Relaxed structures: Ti2CN

Films of Ti2CN with (110) faces were cut to different thicknesses. Each has the bulk's composition, and bare surfaces. Indices refer to the conventional cell of the ordered crystal (P4/mmm). On the cubic axes of the simpler crystal in which C and N aren't told apart, (110) is of the type {100}. The in-plane lattice was held at the bulk's, and all atoms relaxed.

The (110) surface of Ti2CN (P4/mmm), 4.2 Å film, relaxed in PBE (CP2K):
8
Lattice="4.2869 0 0 0 4.2847 0 0 0 15.1238" pbc="T T F"
N 2.143 0 6.493
C 0 2.142 6.456
Ti 0 0 6.563
Ti 2.143 2.142 6.586
Ti 2.143 0 8.538
Ti 0 2.142 8.561
N 2.143 2.142 8.631
C 0 0 8.667

The (110) surface of Ti2CN (P4/mmm), 8.5 Å film, relaxed in PBE (CP2K):
16
Lattice="4.2869 0 0 0 4.2847 0 0 0 19.3715" pbc="T T F"
C 0 2.142 6.413
N 2.143 0 6.486
Ti 0 0 6.557
Ti 2.143 2.142 6.591
C 0 0 8.584
Ti 0 2.142 8.643
N 2.143 2.142 8.58
Ti 2.143 0 8.653
Ti 0 0 10.729
Ti 2.143 2.142 10.718
N 2.143 0 10.792
C 0 2.142 10.787
Ti 2.143 0 12.78
Ti 0 2.142 12.814
N 2.143 2.142 12.885
C 0 0 12.958

The (110) surface of Ti2CN (P4/mmm), 10.6 Å film, relaxed in PBEsol (VASP):
20
Lattice="4.251 0 0 0 4.2463 0 0 0 21.4953" pbc="T T F"
C 0 2.123 6.44
N 2.125 0 6.528
Ti 0 0 6.587
Ti 2.125 2.123 6.626
C 0 0 8.593
N 2.125 2.123 8.606
Ti 2.125 0 8.68
Ti 0 2.123 8.662
Ti 0 0 10.748
N 2.125 0 10.748
C 0 2.123 10.748
Ti 2.125 2.123 10.748
Ti 2.125 0 12.815
Ti 0 2.123 12.833
C 0 0 12.902
N 2.125 2.123 12.89
Ti 0 0 14.909
Ti 2.125 2.123 14.869
N 2.125 0 14.967
C 0 2.123 15.056

The (110) surface of Ti2CN (P4/mmm), 10.6 Å film, relaxed in PBE (CP2K):
20
Lattice="4.2869 0 0 0 4.2847 0 0 0 21.4953" pbc="T T F"
C 0 2.142 6.404
N 2.143 0 6.489
Ti 0 0 6.552
Ti 2.143 2.142 6.586
C 0 0 8.575
Ti 0 2.142 8.645
N 2.143 2.142 8.588
Ti 2.143 0 8.657
Ti 0 0 10.748
N 2.143 0 10.748
C 0 2.142 10.748
Ti 2.143 2.142 10.748
Ti 2.143 0 12.838
C 0 0 12.921
Ti 0 2.142 12.85
N 2.143 2.142 12.907
Ti 0 0 14.943
Ti 2.143 2.142 14.909
N 2.143 0 15.006
C 0 2.142 15.092
